Relaxed structures: Cd5ZnS2Te4

Biaxial strain was applied to Cd5ZnS2Te4 in the (001) plane. Positive strain is tensile. Indices refer to the conventional cell of the ordered crystal (Cm). The atoms and the rest of the lattice relaxed, so that the only stress is the imposed one.

Cd5ZnS2Te4 (Cm), relaxed in PBEsol (VASP):
{"group": "Cm", "cell": {"a": 22.618, "b": 4.388, "c": 7.623, "beta": 109.54}, "sites": [["Cd", "2a", 0.0081, 0.5, 0.4868], ["Cd", "2a", 0.1701, 0.5, 0.0105], ["Cd", "2a", 0.336, 0, 0.9776], ["Cd", "2a", 0.3375, 0.5, 0.5309], ["Cd", "2a", 0.4962, 0.5, 0.0188], ["S", "2a", 0.0451, 0, 0.3754], ["S", "2a", 0.3769, 0.5, 0.8845], ["Te", "2a", 0.0394, 0.5, 0.8747], ["Te", "2a", 0.2042, 0.5, 0.3939], ["Te", "2a", 0.2056, 0, 0.847], ["Te", "2a", 0.3767, 0, 0.3695], ["Zn", "2a", 0.1542, 0, 0.4803]]}

Cd5ZnS2Te4 (Cm), -1.5% biaxial strain in the (001) plane, relaxed in HSE06 (VASP):
{"group": "Cm", "cell": {"a": 22.541, "b": 4.365, "c": 7.776, "beta": 109.16}, "sites": [["Cd", "2a", 0.0079, 0.5, 0.4902], ["Cd", "2a", 0.1701, 0.5, 0.0111], ["Cd", "2a", 0.3361, 0, 0.9804], ["Cd", "2a", 0.3382, 0.5, 0.5343], ["Cd", "2a", 0.4969, 0.5, 0.0228], ["S", "2a", 0.0446, 0, 0.3742], ["S", "2a", 0.3769, 0.5, 0.8825], ["Te", "2a", 0.0389, 0.5, 0.8726], ["Te", "2a", 0.2043, 0.5, 0.3892], ["Te", "2a", 0.2053, 0, 0.8442], ["Te", "2a", 0.3761, 0, 0.3673], ["Zn", "2a", 0.1547, 0, 0.481]]}

Cd5ZnS2Te4 (Cm), -1.5% biaxial strain in the (001) plane, relaxed in PBEsol (VASP):
{"group": "Cm", "cell": {"a": 22.279, "b": 4.322, "c": 7.695, "beta": 109.06}, "sites": [["Cd", "2a", 0.0078, 0.5, 0.4896], ["Cd", "2a", 0.1705, 0.5, 0.0123], ["Cd", "2a", 0.3358, 0, 0.9795], ["Cd", "2a", 0.3385, 0.5, 0.5359], ["Cd", "2a", 0.4971, 0.5, 0.0241], ["S", "2a", 0.0446, 0, 0.3744], ["S", "2a", 0.3771, 0.5, 0.8835], ["Te", "2a", 0.039, 0.5, 0.8721], ["Te", "2a", 0.2045, 0.5, 0.3903], ["Te", "2a", 0.2049, 0, 0.842], ["Te", "2a", 0.3757, 0, 0.3662], ["Zn", "2a", 0.1545, 0, 0.48]]}

Cd5ZnS2Te4 (Cm), -1.5% biaxial strain in the (001) plane, relaxed in r2SCAN (VASP):
{"group": "Cm", "cell": {"a": 22.471, "b": 4.363, "c": 7.768, "beta": 109.06}, "sites": [["Cd", "2a", 0.0082, 0.5, 0.4904], ["Cd", "2a", 0.1701, 0.5, 0.0117], ["Cd", "2a", 0.3359, 0, 0.9788], ["Cd", "2a", 0.3384, 0.5, 0.5345], ["Cd", "2a", 0.497, 0.5, 0.025], ["S", "2a", 0.0452, 0, 0.3755], ["S", "2a", 0.3769, 0.5, 0.8823], ["Te", "2a", 0.0385, 0.5, 0.8726], ["Te", "2a", 0.2041, 0.5, 0.3897], ["Te", "2a", 0.2049, 0, 0.8426], ["Te", "2a", 0.3761, 0, 0.3657], ["Zn", "2a", 0.1548, 0, 0.4811]]}

Cd5ZnS2Te4 (Cm), +1.5% biaxial strain in the (001) plane, relaxed in HSE06 (VASP):
{"group": "Cm", "cell": {"a": 23.013, "b": 4.498, "c": 7.64, "beta": 108.54}, "sites": [["Cd", "2a", 0.0083, 0.5, 0.5307], ["Cd", "2a", 0.1694, 0.5, 0.3316], ["Cd", "2a", 0.3363, 0, 0.6955], ["Cd", "2a", 0.3364, 0.5, 0.1475], ["Cd", "2a", 0.4953, 0.5, 0.977], ["S", "2a", 0.0453, 0, 0.7143], ["S", "2a", 0.3768, 0.5, 0.8692], ["Te", "2a", 0.0398, 0.5, 0.2017], ["Te", "2a", 0.2039, 0.5, 0.0125], ["Te", "2a", 0.2067, 0, 0.5606], ["Te", "2a", 0.3778, 0, 0.3822], ["Zn", "2a", 0.1541, 0, 0.8273]]}

Cd5ZnS2Te4 (Cm), +1.5% biaxial strain in the (001) plane, relaxed in PBEsol (VASP):
{"group": "Cm", "cell": {"a": 22.757, "b": 4.453, "c": 7.551, "beta": 108.57}, "sites": [["Cd", "2a", 0.0083, 0.5, 0.5318], ["Cd", "2a", 0.1698, 0.5, 0.3309], ["Cd", "2a", 0.3362, 0, 0.6967], ["Cd", "2a", 0.3365, 0.5, 0.1472], ["Cd", "2a", 0.4953, 0.5, 0.9768], ["S", "2a", 0.0454, 0, 0.7144], ["S", "2a", 0.3768, 0.5, 0.8685], ["Te", "2a", 0.0399, 0.5, 0.2022], ["Te", "2a", 0.2039, 0.5, 0.0105], ["Te", "2a", 0.2064, 0, 0.5611], ["Te", "2a", 0.3776, 0, 0.3826], ["Zn", "2a", 0.1539, 0, 0.8274]]}

Cd5ZnS2Te4 (Cm), +1.5% biaxial strain in the (001) plane, relaxed in r2SCAN (VASP):
{"group": "Cm", "cell": {"a": 22.968, "b": 4.496, "c": 7.627, "beta": 108.64}, "sites": [["Cd", "2a", 0.0086, 0.5, 0.5322], ["Cd", "2a", 0.1693, 0.5, 0.3302], ["Cd", "2a", 0.3362, 0, 0.6972], ["Cd", "2a", 0.3364, 0.5, 0.148], ["Cd", "2a", 0.4953, 0.5, 0.9759], ["S", "2a", 0.0461, 0, 0.7149], ["S", "2a", 0.3767, 0.5, 0.8693], ["Te", "2a", 0.0394, 0.5, 0.2015], ["Te", "2a", 0.2036, 0.5, 0.0106], ["Te", "2a", 0.2063, 0, 0.5602], ["Te", "2a", 0.3778, 0, 0.3837], ["Zn", "2a", 0.1543, 0, 0.8262]]}

Cd5ZnS2Te4 (Cm), +3% biaxial strain in the (001) plane, relaxed in HSE06 (VASP):
{"group": "Cm", "cell": {"a": 23.129, "b": 4.565, "c": 7.579, "beta": 107.35}, "sites": [["Cd", "2a", 0.0083, 0.5, 0.5324], ["Cd", "2a", 0.169, 0.5, 0.3328], ["Cd", "2a", 0.3357, 0.5, 0.1502], ["Cd", "2a", 0.3363, 0, 0.6972], ["Cd", "2a", 0.4947, 0.5, 0.9797], ["S", "2a", 0.0457, 0, 0.7139], ["S", "2a", 0.3769, 0.5, 0.8687], ["Te", "2a", 0.0401, 0.5, 0.1998], ["Te", "2a", 0.2038, 0.5, 0.0097], ["Te", "2a", 0.2072, 0, 0.5578], ["Te", "2a", 0.3784, 0, 0.381], ["Zn", "2a", 0.1539, 0, 0.8267]]}

Cd5ZnS2Te4 (Cm), +3% biaxial strain in the (001) plane, relaxed in PBEsol (VASP):
{"group": "Cm", "cell": {"a": 22.866, "b": 4.519, "c": 7.484, "beta": 107.35}, "sites": [["Cd", "2a", 0.0085, 0.5, 0.534], ["Cd", "2a", 0.1694, 0.5, 0.3327], ["Cd", "2a", 0.3357, 0.5, 0.1497], ["Cd", "2a", 0.3362, 0, 0.6981], ["Cd", "2a", 0.4946, 0.5, 0.9796], ["S", "2a", 0.0458, 0, 0.714], ["S", "2a", 0.3768, 0.5, 0.8674], ["Te", "2a", 0.0403, 0.5, 0.2001], ["Te", "2a", 0.2038, 0.5, 0.0075], ["Te", "2a", 0.207, 0, 0.5587], ["Te", "2a", 0.3783, 0, 0.3808], ["Zn", "2a", 0.1536, 0, 0.8274]]}

Cd5ZnS2Te4 (Cm), +3% biaxial strain in the (001) plane, relaxed in r2SCAN (VASP):
{"group": "Cm", "cell": {"a": 23.078, "b": 4.562, "c": 7.56, "beta": 107.43}, "sites": [["Cd", "2a", 0.0089, 0.5, 0.5344], ["Cd", "2a", 0.1689, 0.5, 0.3319], ["Cd", "2a", 0.3356, 0.5, 0.1506], ["Cd", "2a", 0.3362, 0, 0.6984], ["Cd", "2a", 0.4945, 0.5, 0.9786], ["S", "2a", 0.0464, 0, 0.7146], ["S", "2a", 0.3767, 0.5, 0.8681], ["Te", "2a", 0.0398, 0.5, 0.1994], ["Te", "2a", 0.2036, 0.5, 0.008], ["Te", "2a", 0.2069, 0, 0.5576], ["Te", "2a", 0.3785, 0, 0.382], ["Zn", "2a", 0.1541, 0, 0.8264]]}

Cd5ZnS2Te4 (Cm), +3% biaxial strain in the (001) plane, other dimensions held, relaxed in HSE06 (VASP):
{"group": "Cm", "cell": {"a": 23.319, "b": 4.565, "c": 7.731, "beta": 108.37}, "sites": [["Cd", "2a", 0.0082, 0.5, 0.53], ["Cd", "2a", 0.1691, 0.5, 0.3321], ["Cd", "2a", 0.3363, 0.5, 0.1474], ["Cd", "2a", 0.3364, 0, 0.6945], ["Cd", "2a", 0.4954, 0.5, 0.9779], ["S", "2a", 0.0456, 0, 0.715], ["S", "2a", 0.3769, 0.5, 0.8698], ["Te", "2a", 0.0397, 0.5, 0.2015], ["Te", "2a", 0.2036, 0.5, 0.0133], ["Te", "2a", 0.2068, 0, 0.56], ["Te", "2a", 0.3779, 0, 0.3817], ["Zn", "2a", 0.1541, 0, 0.8266]]}

Cd5ZnS2Te4 (Cm), +3% biaxial strain in the (001) plane, other dimensions held, relaxed in PBEsol (VASP):
{"group": "Cm", "cell": {"a": 23.066, "b": 4.519, "c": 7.648, "beta": 108.45}, "sites": [["Cd", "2a", 0.0083, 0.5, 0.5311], ["Cd", "2a", 0.1693, 0.5, 0.3319], ["Cd", "2a", 0.3363, 0, 0.6953], ["Cd", "2a", 0.3363, 0.5, 0.1468], ["Cd", "2a", 0.4954, 0.5, 0.9774], ["S", "2a", 0.0457, 0, 0.7151], ["S", "2a", 0.3769, 0.5, 0.869], ["Te", "2a", 0.0398, 0.5, 0.2018], ["Te", "2a", 0.2036, 0.5, 0.0119], ["Te", "2a", 0.2065, 0, 0.5609], ["Te", "2a", 0.3778, 0, 0.3818], ["Zn", "2a", 0.154, 0, 0.827]]}

Cd5ZnS2Te4 (Cm), +3% biaxial strain in the (001) plane, other dimensions held, relaxed in r2SCAN (VASP):
{"group": "Cm", "cell": {"a": 23.276, "b": 4.562, "c": 7.723, "beta": 108.5}, "sites": [["Cd", "2a", 0.0086, 0.5, 0.5312], ["Cd", "2a", 0.169, 0.5, 0.3316], ["Cd", "2a", 0.3363, 0.5, 0.1475], ["Cd", "2a", 0.3363, 0, 0.6957], ["Cd", "2a", 0.4953, 0.5, 0.9766], ["S", "2a", 0.0463, 0, 0.7154], ["S", "2a", 0.3768, 0.5, 0.8696], ["Te", "2a", 0.0394, 0.5, 0.201], ["Te", "2a", 0.2033, 0.5, 0.0121], ["Te", "2a", 0.2065, 0, 0.5604], ["Te", "2a", 0.3779, 0, 0.3827], ["Zn", "2a", 0.1543, 0, 0.8263]]}
